Ga7P4Sb3 (R3m)

The starting structure is that of GaP (F-43m), with 3/7 of the P replaced by Sb in one ordered arrangement.

VASP relaxed the cell in r2SCAN, with PBE PAW potentials (P, Ga_d, Sb), a 450 eV cutoff, Gaussian smearing of 0.02 eV. A copy was also relaxed with PBEsol (VASP) and the machine-learned potential PET-OMat-S.

Computing times, on virtual CPUs of a shared Intel Xeon server
Method | k-points | One run
r2SCAN (VASP) | 7×7×7 | 4 min on 8 CPUs
PBEsol (VASP) | 7×7×7 | 3.5 min on 4 CPUs
PET-OMat-S | n/a | under 1 s on 1 CPU
One run is the wall time to compute the 14-atom cell from scratch, at fixed geometry with those k-points, plus any analysis of its bands, orbitals and charges, which differs between methods.

The formation energy's elemental references include orthorhombic P.

The crystal is trigonal (R3m). Its primitive cell in POSCAR format:
Ga7P4Sb3
1.0
0.3527 -3.501 -2.0315
0 0 -4.0631
23.0477 3.5007 2.0315
P Ga Sb
4 7 3
Direct
0.2459 0.2459 0.7376
0.5351 0.5351 0.6053
0.8244 0.8244 0.4731
0.3947 0.3947 0.1842
0.9985 0.9985 0.9956
0.2795 0.2795 0.8384
0.569 0.569 0.7069
0.8583 0.8583 0.5748
0.1476 0.1476 0.4429
0.4284 0.4284 0.2853
0.7179 0.7179 0.1538
0.961 0.961 0.8829
0.1097 0.1097 0.3292
0.6799 0.6799 0.0397

Property | Method and value
Formation energy (eV/atom) | r2SCAN gives −0.308, PBEsol gives −0.203, PET-OMat-S gives −0.224
Volume per atom (Å³) | r2SCAN gives 23.78, PBEsol gives 23.56, PET-OMat-S gives 24.63
Bulk modulus (GPa) | PET-OMat-S gives 57

It has no band gap in r2SCAN.

At 0 K, PET-OMat-S finds no imaginary vibration in a supercell of 56 atoms.